Relaxed structures: NaLiPb2S3

In NaLiPb2S3, every Na atom was replaced by K, Rb or Ag. Each began in the structure of NaLiPb2S3, and the atoms and the lattice relaxed within its symmetry.

NaLiPb2S3 (Cm), relaxed in PBEsol:
{"group": "Cm", "cell": {"a": 13.73, "b": 4.187, "c": 6.765, "beta": 113.18}, "sites": [["Li", "2a", 0.3226, 0.5, 0.6729], ["Na", "2a", 0.1648, 0, 0.3316], ["Pb", "2a", 0.1121, 0.5, 0.8648], ["Pb", "2a", 0.394, 0, 0.1448], ["S", "2a", 0.2414, 0, 0.7573], ["S", "2a", 0.273, 0.5, 0.2602], ["S", "2a", 0.4922, 0.5, 0.9685]]}

NaLiPb2S3 (Cm), relaxed in HSE12s+SOC:
{"group": "Cm", "cell": {"a": 13.883, "b": 4.219, "c": 6.824, "beta": 113.58}, "sites": [["Li", "2a", 0.3241, 0.5, 0.6801], ["Na", "2a", 0.1666, 0, 0.3343], ["Pb", "2a", 0.1086, 0.5, 0.865], ["Pb", "2a", 0.3909, 0, 0.1409], ["S", "2a", 0.2454, 0, 0.7583], ["S", "2a", 0.2692, 0.5, 0.2507], ["S", "2a", 0.4953, 0.5, 0.9706]]}

KLiPb2S3 (Cm), relaxed in r2SCAN:
{"group": "Cm", "cell": {"a": 13.959, "b": 4.25, "c": 7.266, "beta": 103.36}, "sites": [["K", "2a", 0.3667, 0.5, 0.6296], ["Li", "2a", 0.1473, 0, 0.2643], ["Pb", "2a", 0.1306, 0.5, 0.8876], ["Pb", "2a", 0.3843, 0, 0.1351], ["S", "2a", 0.2245, 0.5, 0.2432], ["S", "2a", 0.2524, 0, 0.805], ["S", "2a", 0.4942, 0.5, 0.0352]]}

KLiPb2S3 (Cm), relaxed in HSE06:
{"group": "Cm", "cell": {"a": 14.026, "b": 4.238, "c": 7.966, "beta": 108.73}, "sites": [["K", "2a", 0.3416, 0.5, 0.6472], ["Li", "2a", 0.1585, 0, 0.2356], ["Pb", "2a", 0.128, 0.5, 0.9037], ["Pb", "2a", 0.3937, 0, 0.1276], ["S", "2a", 0.2399, 0.5, 0.2399], ["S", "2a", 0.2431, 0, 0.8218], ["S", "2a", 0.4953, 0.5, 0.0242]]}

KLiPb2S3 (Cm), relaxed in HSE12s+SOC:
{"group": "Cm", "cell": {"a": 14.093, "b": 4.222, "c": 7.778, "beta": 107.34}, "sites": [["K", "2a", 0.3476, 0.5, 0.6409], ["Li", "2a", 0.1523, 0, 0.2384], ["Pb", "2a", 0.132, 0.5, 0.9001], ["Pb", "2a", 0.3953, 0, 0.1317], ["S", "2a", 0.2312, 0.5, 0.2387], ["S", "2a", 0.2489, 0, 0.8262], ["S", "2a", 0.4926, 0.5, 0.024]]}

RbLiPb2S3 (Cm), relaxed in r2SCAN (doubtful: it relaxed to a cell whose proportions differ from the given one's by over 8%):
{"group": "Cm", "cell": {"a": 13.895, "b": 4.292, "c": 7.1, "beta": 98.19}, "sites": [["Li", "2a", 0.138, 0, 0.2656], ["Pb", "2a", 0.1354, 0.5, 0.8923], ["Pb", "2a", 0.376, 0, 0.1355], ["Rb", "2a", 0.3878, 0.5, 0.6041], ["S", "2a", 0.2123, 0.5, 0.2503], ["S", "2a", 0.2594, 0, 0.8074], ["S", "2a", 0.4912, 0.5, 0.0448]]}

RbLiPb2S3 (Cm), relaxed in HSE06:
{"group": "Cm", "cell": {"a": 14.031, "b": 4.252, "c": 8.185, "beta": 106.85}, "sites": [["Li", "2a", 0.3459, 0.5, 0.7715], ["Pb", "2a", 0.1085, 0.5, 0.875], ["Pb", "2a", 0.3695, 0, 0.0888], ["Rb", "2a", 0.1502, 0, 0.3595], ["S", "2a", 0.0058, 0, 0.9723], ["S", "2a", 0.2542, 0.5, 0.1677], ["S", "2a", 0.2659, 0, 0.7651]]}

RbLiPb2S3 (Cm), relaxed in HSE12s+SOC:
{"group": "Cm", "cell": {"a": 14.099, "b": 4.234, "c": 7.808, "beta": 103.99}, "sites": [["Li", "2a", 0.3554, 0.5, 0.7637], ["Pb", "2a", 0.1093, 0.5, 0.8685], ["Pb", "2a", 0.3641, 0, 0.095], ["Rb", "2a", 0.1379, 0, 0.3725], ["S", "2a", 0.0091, 0, 0.9708], ["S", "2a", 0.2458, 0.5, 0.1661], ["S", "2a", 0.2783, 0, 0.7634]]}

LiAgPb2S3 (Cm), relaxed in r2SCAN:
{"group": "Cm", "cell": {"a": 13.422, "b": 4.215, "c": 6.732, "beta": 117.98}, "sites": [["Ag", "2a", 0.1912, 0, 0.0498], ["Li", "2a", 0.3012, 0.5, 0.9421], ["Pb", "2a", 0.1008, 0.5, 0.3569], ["Pb", "2a", 0.4128, 0, 0.6626], ["S", "2a", 0.2192, 0, 0.6999], ["S", "2a", 0.2856, 0.5, 0.2957], ["S", "2a", 0.4891, 0.5, 0.9929]]}

LiAgPb2S3 (Cm), relaxed in HSE06:
{"group": "Cm", "cell": {"a": 13.717, "b": 4.211, "c": 6.732, "beta": 118.35}, "sites": [["Ag", "2a", 0.1873, 0, 0.0446], ["Li", "2a", 0.3048, 0.5, 0.9476], ["Pb", "2a", 0.1054, 0.5, 0.3588], ["Pb", "2a", 0.4091, 0, 0.6627], ["S", "2a", 0.2217, 0, 0.7017], ["S", "2a", 0.2829, 0.5, 0.2923], ["S", "2a", 0.4889, 0.5, 0.9923]]}

LiAgPb2S3 (Cm), relaxed in HSE12s+SOC:
{"group": "Cm", "cell": {"a": 13.712, "b": 4.209, "c": 6.711, "beta": 118.06}, "sites": [["Ag", "2a", 0.187, 0, 0.0427], ["Li", "2a", 0.3054, 0.5, 0.949], ["Pb", "2a", 0.1064, 0.5, 0.3626], ["Pb", "2a", 0.4107, 0, 0.6659], ["S", "2a", 0.2233, 0, 0.7003], ["S", "2a", 0.2794, 0.5, 0.2904], ["S", "2a", 0.4878, 0.5, 0.9892]]}

LiAgPb2S3 (Cm), held on the lattice of NaLiPb2S3, relaxed in PBEsol:
{"group": "Cm", "cell": {"a": 13.73, "b": 4.188, "c": 6.765, "beta": 113.18}, "sites": [["Ag", "2a", 0.1726, 0, 0.3243], ["Li", "2a", 0.316, 0.5, 0.664], ["Pb", "2a", 0.117, 0.5, 0.8714], ["Pb", "2a", 0.395, 0, 0.1372], ["S", "2a", 0.2317, 0, 0.7378], ["S", "2a", 0.2726, 0.5, 0.2695], ["S", "2a", 0.4951, 0.5, 0.9958]]}

LiAgPb2S3 (Cm), held on the lattice of NaLiPb2S3, relaxed in r2SCAN:
{"group": "Cm", "cell": {"a": 13.885, "b": 4.233, "c": 6.818, "beta": 114.26}, "sites": [["Ag", "2a", 0.172, 0, 0.3259], ["Li", "2a", 0.3157, 0.5, 0.664], ["Pb", "2a", 0.1157, 0.5, 0.8682], ["Pb", "2a", 0.3983, 0, 0.1414], ["S", "2a", 0.2326, 0, 0.7438], ["S", "2a", 0.273, 0.5, 0.2671], ["S", "2a", 0.4927, 0.5, 0.9895]]}

LiAgPb2S3 (Cm), held on the lattice of NaLiPb2S3, relaxed in HSE06:
{"group": "Cm", "cell": {"a": 13.9, "b": 4.229, "c": 6.855, "beta": 113.85}, "sites": [["Ag", "2a", 0.1733, 0, 0.3257], ["Li", "2a", 0.3153, 0.5, 0.6643], ["Pb", "2a", 0.1176, 0.5, 0.8747], ["Pb", "2a", 0.3963, 0, 0.1338], ["S", "2a", 0.2324, 0, 0.7443], ["S", "2a", 0.2729, 0.5, 0.2681], ["S", "2a", 0.4922, 0.5, 0.989]]}

LiAgPb2S3 (Cm), held on the lattice of NaLiPb2S3, relaxed in HSE12s+SOC:
{"group": "Cm", "cell": {"a": 13.882, "b": 4.219, "c": 6.822, "beta": 113.57}, "sites": [["Ag", "2a", 0.1729, 0, 0.3277], ["Li", "2a", 0.3169, 0.5, 0.6653], ["Pb", "2a", 0.1179, 0.5, 0.8727], ["Pb", "2a", 0.3977, 0, 0.1339], ["S", "2a", 0.2348, 0, 0.7493], ["S", "2a", 0.2688, 0.5, 0.2628], ["S", "2a", 0.4911, 0.5, 0.9883]]}
